TiZr4 (R-3m)

TiZr4 was built from TiTa4 (R-3m) by replacing Ta by Zr.

PBEsol: plane-wave DFT (our DFT code), gave the structure
MACE-MPA-0: machine-learned potential, relaxed for itself

Computing times, on virtual CPUs of a shared AMD EPYC server
Method | k-points | One run
PBEsol (our DFT code) | 10×10×10 | 27 s on 1 CPU
r2SCAN (our DFT code) | 10×10×10 | 56 s on 1 CPU
TASK (VASP) | 10×10×10 | not given
HSE06 (our DFT code) | 8×8×8 | 44 s on 6 CPUs
MACE-MPA-0 | n/a | under 1 s on 1 CPU
One run is the wall time to compute the 5-atom cell from scratch, at fixed geometry with those k-points, plus any analysis of its bands, orbitals and charges, which differs between methods.

A machine-learned potential finds that this structure, once disturbed, distorts and gains at least 87 meV per atom. The plasma energy is the unscreened one, from the bands' slopes on the Fermi surface, which was sampled on a fine grid of its own, and not on the k-mesh. It is not the plasmon's energy, which is shifted by transitions between bands. Among metals that have been measured, Drude fits to optical data mostly come within 10% of such values for simple and noble metals. They are up to about 40% lower for transition metals and their compounds, and lower still for strongly correlated ones. The mean over directions is a root mean square. The product ρλ of resistivity and mean free path follows from the Fermi surface alone, which was sampled on a fine grid of its own, and not on the k-mesh. It assumes one mean free path λ for all electrons, and gives neither ρ nor λ by itself. The smaller it is, the less resistivity a thin film's or wire's surfaces add. As a guide to real films it is rough: among metals that have been measured, fits to resistivity against thickness match it for some, and are larger for most, at times tenfold. The mean over directions is a harmonic one.

The crystal is trigonal (R-3m). Its primitive cell in POSCAR format:
TiZr4
1.0
2.4428 1.4104 5.0271
-2.4428 1.4104 5.0271
0 -2.8207 5.0271
Ti Zr
1 4
Direct
0 0 0
0.1983 0.1983 0.1983
0.8017 0.8017 0.8017
0.3947 0.3947 0.3947
0.6053 0.6053 0.6053

Method | Formation energy (eV/atom) | Volume per atom (Å³) | Drude plasma energy (mean over directions), in eV | Resistivity times mean free path, ρλ (mean over directions), in 10⁻¹⁶ Ω m²
PBEsol | 0.094 | 20.78 | 5.20 | 6.72
MACE-MPA-0 | 0.107 | 22.23 | n/a | n/a

It has no band gap in PBEsol, and the states at the Fermi level are mainly Zr d and Ti d. It has none in HSE06 either.

At 0 K, PBEsol finds almost no stiffness against one strain. In PBEsol it is unstable against its elements.